Monoclinic In3Bi3S2Se2Te5 from first principles

In3Bi3S2Se2Te5 was derived from Sb6S2Se2Te5 (C2/m; itself made from Sb2Te3 by substitution) by replacing Sb by Bi, then replacing 50% of the Bi by In in an ordered pattern.

Method
r2SCAN+D3(BJ): meta-GGA DFT (our DFT code), gave the structure
HSE06+D3(BJ): hybrid DFT (our DFT code), at the r2SCAN+D3(BJ) geometry

Computing times, on virtual CPUs of a shared AMD EPYC server
Method | k-points | One run
r2SCAN+D3(BJ) (our DFT code) | 7×3×7 | 6.1 min on 2 CPUs
r2SCAN+D3(BJ) (GPAW) | 7×3×7 | not given
mBJ (VASP) | 7×3×7 | not given
MGGAC (VASP) | 7×3×7 | not given
HISS (our DFT code) | 4×2×4 | 2 min on 4 CPUs
HSE06+D3(BJ) (our DFT code) | 4×2×4 | 1.8 min on 4 CPUs
One run is the wall time to compute the 15-atom cell from scratch, at fixed geometry with those k-points, plus any analysis of its bands, orbitals and charges, which differs between methods.

Spin-orbit coupling is left out of the properties listed below, though the crystal holds Bi and Te. The formation energy's elemental references include the S8 molecule.

Structure
Monoclinic, Cm (No. 8), with a = 21.787 Å, b = 4.176 Å, c = 10.452 Å, β = 105.0°
S 2a (0.2361, 0, 0.6761), 2a (0.7665, 0, 0.3182)
Se 2a (0.1818, 0, 0.0113), 2a (0.8406, 0, 0.0177)
Bi 2a (0.3585, 0, 0.8119), 2a (0.7056, 0, 0.8216), 2a (0.6434, 0, 0.1931)
In 2a (0.2965, 0, 0.1944), 2a (0.0183, 0, 0.7897), 2a (0.9637, 0, 0.1900)
Te 2a (0.4267, 0, 0.3411), 2a (0.0969, 0, 0.3532), 2a (0.8905, 0, 0.6310), 2a (0.5709, 0, 0.6594), 2a (0.5040, 0, 0.9913)

Properties
Band gap (eV): r2SCAN+D3(BJ) gives 0.40, HSE06+D3(BJ) gives 0.62
Formation energy (eV/atom): r2SCAN+D3(BJ) gives −0.417
Volume per atom (Å³): r2SCAN+D3(BJ) gives 30.62
Harmonic-mean electron mass (m_e): r2SCAN+D3(BJ) gives 0.845

In r2SCAN+D3(BJ) the gap is indirect; the conduction edge is mainly Te p and In s. rVV10 in our DFT code disagrees on the band gap, giving 0.05 eV.

Stability
At 0 K, the machine-learned potential PET-MAD-S 1.6+D3(BJ) finds it unstable, with imaginary vibration at the zone centre (down to 27i cm⁻¹). Its r2SCAN+D3(BJ) energy of mixing from Bi6S2Se2Te5 and In6S2Se2Te5 in the C2/m structure is +12 meV/atom.